Relaxed structures: CrSb

Films of CrSb with (10-10) faces were cut to different thicknesses. Each has the bulk's composition, and bare surfaces. The in-plane lattice was held at the bulk's, and all atoms relaxed.

The (10-10) surface of CrSb (P63/mmc), 3.5 Å film, spin-polarized, relaxed in PBE:
4
Lattice="4.0167 0 0 0 5.8633 0 0 0 15.319" pbc="T T F"
Sb 0 1.466 6.664
Cr 2.008 0 7.66
Cr 2.008 2.932 7.66
Sb 0 4.398 8.655

The (10-10) surface of CrSb (P63/mmc), 7.0 Å film, spin-polarized, relaxed in PBE:
8
Lattice="4.0167 0 0 0 5.8633 0 0 0 18.7975" pbc="T T F"
Sb 0 1.466 6.522
Cr 2.008 0.076 7.737
Cr 2.008 2.856 7.737
Sb 0 4.398 8.697
Sb 2.008 1.466 10.101
Cr 0 3.007 11.061
Cr 0 5.788 11.061
Sb 2.008 4.398 12.275

The (10-10) surface of CrSb (P63/mmc), 10.4 Å film, spin-polarized, relaxed in PBE:
12
Lattice="4.0167 0 0 0 5.8633 0 0 0 22.2761" pbc="T T F"
Sb 0 1.466 6.491
Cr 2.008 0.054 7.7
Cr 2.008 2.878 7.7
Sb 0 4.398 8.792
Sb 2.008 1.466 10.019
Cr 0 0 11.138
Cr 0 2.932 11.138
Sb 2.008 4.398 12.258
Sb 0 1.466 13.484
Cr 2.008 2.985 14.576
Cr 2.008 5.81 14.576
Sb 0 4.398 15.785

The (10-10) surface of CrSb (P63/mmc), 13.9 Å film, spin-polarized, relaxed in PBE:
16
Lattice="4.0167 0 0 0 5.8633 0 0 0 25.7546" pbc="T T F"
Sb 0 1.466 6.513
Cr 2.008 0.059 7.725
Cr 2.008 2.873 7.725
Sb 0 4.398 8.788
Sb 2.008 1.466 10.041
Cr 0 2.944 11.143
Cr 0 5.851 11.143
Sb 2.008 4.398 12.305
Sb 0 1.466 13.449
Cr 2.008 0.012 14.612
Cr 2.008 2.92 14.612
Sb 0 4.398 15.714
Sb 2.008 1.466 16.966
Cr 0 2.991 18.03
Cr 0 5.804 18.03
Sb 2.008 4.398 19.241
